Relaxed structures: Sr2AlTaO6

In Sr2AlTaO6, every Al atom was replaced by Ga or In. Each began in the structure of Sr2AlTaO6, and the atoms and the lattice relaxed within its symmetry.

Sr2GaTaO6 (Fm-3m), relaxed in PBEsol (ABINIT):
{"group": "Fm-3m", "cell": {"a": 7.867}, "sites": [["Ga", "4b", 0, 0, 0.5], ["O", "24e", 0, 0, 0.25], ["Sr", "8c", 0.25, 0.25, 0.25], ["Ta", "4a", 0, 0, 0]]}

Sr2InTaO6 (Fm-3m), unstable to distortion according to a learned potential, relaxed in PBEsol (ABINIT):
{"group": "Fm-3m", "cell": {"a": 8.149}, "sites": [["In", "4b", 0, 0, 0.5], ["O", "24e", 0, 0, 0.2408], ["Sr", "8c", 0.25, 0.25, 0.25], ["Ta", "4a", 0, 0, 0]]}
